Relaxed structures: CaLaAsS

In CaLaAsS, a fraction x of the As atoms was replaced by P. Every composition used one cell of 12 atoms with 3 of these sites, and the atoms and the lattice relaxed.

CaLaAsS (R3m), relaxed in HSE06 (our DFT code):
{"group": "R3m", "cell": {"a": 4.262, "c": 20.466}, "sites": [["As", "3a", 0, 0, 0.7476], ["Ca", "3a", 0, 0, 0.9977], ["La", "3a", 0, 0, 0.4957], ["S", "3a", 0, 0, 0.2479]]}

CaLaAsS (R3m), relaxed in LDA (VASP):
{"group": "R3m", "cell": {"a": 4.18, "c": 19.925}, "sites": [["As", "3a", 0, 0, 0.2534], ["Ca", "3a", 0, 0, 0.0032], ["La", "3a", 0, 0, 0.5033], ["S", "3a", 0, 0, 0.7512]]}

CaLaAsS (R3m), relaxed in HISS (our DFT code):
{"group": "R3m", "cell": {"a": 4.263, "c": 20.478}, "sites": [["As", "3a", 0, 0, 0.2524], ["Ca", "3a", 0, 0, 0.0021], ["La", "3a", 0, 0, 0.5045], ["S", "3a", 0, 0, 0.7521]]}

CaLaAsS (R3m), relaxed in AM05 (SIESTA):
{"group": "R3m", "cell": {"a": 4.236, "c": 20.274}, "sites": [["As", "3a", 0, 0, 0.7472], ["Ca", "3a", 0, 0, 0.9972], ["La", "3a", 0, 0, 0.4961], ["S", "3a", 0, 0, 0.2484]]}

Ca3La3As2PS3 (Cm), relaxed in LDA (VASP):
{"group": "Cm", "cell": {"a": 7.21, "b": 12.486, "c": 7.047, "beta": 109.94}, "sites": [["As", "4b", 0.2461, 0.1668, 0.2387], ["Ca", "2a", 0.4925, 0.5, 0.9925], ["Ca", "4b", 0.4996, 0.1642, 0.9917], ["La", "2a", 0.4989, 0, 0.4866], ["La", "4b", 0.4943, 0.335, 0.4878], ["P", "2a", 0.2484, 0.5, 0.2443], ["S", "2a", 0.2498, 0, 0.7467], ["S", "4b", 0.2485, 0.3331, 0.7467]]}

Ca3La3As2PS3 (Cm), relaxed in HISS (our DFT code):
{"group": "Cm", "cell": {"a": 7.351, "b": 12.731, "c": 7.232, "beta": 109.81}, "sites": [["As", "4b", 0.247, 0.1669, 0.2415], ["Ca", "2a", 0.4934, 0.5, 0.9956], ["Ca", "4b", 0.0007, 0.3358, 0.9946], ["La", "2a", 0.4979, 0, 0.4832], ["La", "4b", 0.4932, 0.335, 0.4848], ["P", "2a", 0.2495, 0.5, 0.2475], ["S", "2a", 0.2492, 0, 0.744], ["S", "4b", 0.2475, 0.3335, 0.744]]}

Ca3La3As2PS3 (Cm), relaxed in AM05 (SIESTA):
{"group": "Cm", "cell": {"a": 7.304, "b": 12.651, "c": 7.164, "beta": 109.87}, "sites": [["As", "4b", 0.2467, 0.1668, 0.2404], ["Ca", "2a", 0.4926, 0.5, 0.9935], ["Ca", "4b", 0.0002, 0.3359, 0.9927], ["La", "2a", 0.4984, 0, 0.4849], ["La", "4b", 0.4937, 0.335, 0.4862], ["P", "2a", 0.2488, 0.5, 0.2458], ["S", "2a", 0.2492, 0, 0.7457], ["S", "4b", 0.2483, 0.3332, 0.7457]]}

Ca3La3AsP2S3 (Cm), relaxed in PBEsol (our DFT code):
{"group": "Cm", "cell": {"a": 7.239, "b": 12.538, "c": 7.102, "beta": 109.87}, "sites": [["As", "2a", 0.2462, 0.5, 0.2392], ["Ca", "2a", 0.0029, 0, 0.9938], ["Ca", "4b", 0.4956, 0.1692, 0.9945], ["La", "2a", 0.4915, 0, 0.4849], ["La", "4b", 0.4964, 0.3316, 0.4838], ["P", "4b", 0.2484, 0.1666, 0.2449], ["S", "2a", 0.2477, 0, 0.7452], ["S", "4b", 0.2488, 0.3336, 0.7453]]}

Ca3La3AsP2S3 (Cm), relaxed in r2SCAN (our DFT code):
{"group": "Cm", "cell": {"a": 7.327, "b": 12.69, "c": 7.213, "beta": 109.79}, "sites": [["As", "2a", 0.2463, 0.5, 0.2396], ["Ca", "2a", 0.0028, 0, 0.9948], ["Ca", "4b", 0.4962, 0.169, 0.9956], ["La", "2a", 0.491, 0, 0.4831], ["La", "4b", 0.4957, 0.3316, 0.482], ["P", "4b", 0.2484, 0.1666, 0.245], ["S", "2a", 0.2478, 0, 0.7457], ["S", "4b", 0.249, 0.3334, 0.7458]]}

Ca3La3AsP2S3 (Cm), relaxed in HISS (our DFT code):
{"group": "Cm", "cell": {"a": 7.317, "b": 12.672, "c": 7.207, "beta": 109.78}, "sites": [["As", "2a", 0.2464, 0.5, 0.2401], ["Ca", "2a", 0.0034, 0, 0.9956], ["Ca", "4b", 0.4963, 0.1691, 0.9964], ["La", "2a", 0.4909, 0, 0.4829], ["La", "4b", 0.4956, 0.3316, 0.4815], ["P", "4b", 0.2488, 0.1665, 0.246], ["S", "2a", 0.2472, 0, 0.7444], ["S", "4b", 0.2487, 0.3333, 0.7445]]}

CaLaPS (R3m), relaxed in HSE06 (our DFT code):
{"group": "R3m", "cell": {"a": 4.203, "c": 20.27}, "sites": [["Ca", "3a", 0, 0, 0.999], ["La", "3a", 0, 0, 0.4933], ["P", "3a", 0, 0, 0.7482], ["S", "3a", 0, 0, 0.2484]]}

CaLaPS (R3m), relaxed in PBEsol (our DFT code):
{"group": "R3m", "cell": {"a": 4.16, "c": 19.981}, "sites": [["Ca", "3a", 0, 0, 0.0015], ["La", "3a", 0, 0, 0.5061], ["P", "3a", 0, 0, 0.2521], ["S", "3a", 0, 0, 0.7514]]}

CaLaPS (R3m), relaxed in r2SCAN (our DFT code):
{"group": "R3m", "cell": {"a": 4.211, "c": 20.3}, "sites": [["Ca", "3a", 0, 0, 0.0012], ["La", "3a", 0, 0, 0.5066], ["P", "3a", 0, 0, 0.2521], ["S", "3a", 0, 0, 0.7512]]}

CaLaPS (R3m), relaxed in HISS (our DFT code):
{"group": "R3m", "cell": {"a": 4.204, "c": 20.282}, "sites": [["Ca", "3a", 0, 0, 0.0009], ["La", "3a", 0, 0, 0.5068], ["P", "3a", 0, 0, 0.2518], ["S", "3a", 0, 0, 0.7517]]}

CaLaPS (R3m), relaxed in AM05 (SIESTA):
{"group": "R3m", "cell": {"a": 4.177, "c": 20.098}, "sites": [["Ca", "3a", 0, 0, 0.9986], ["La", "3a", 0, 0, 0.4937], ["P", "3a", 0, 0, 0.7478], ["S", "3a", 0, 0, 0.2489]]}
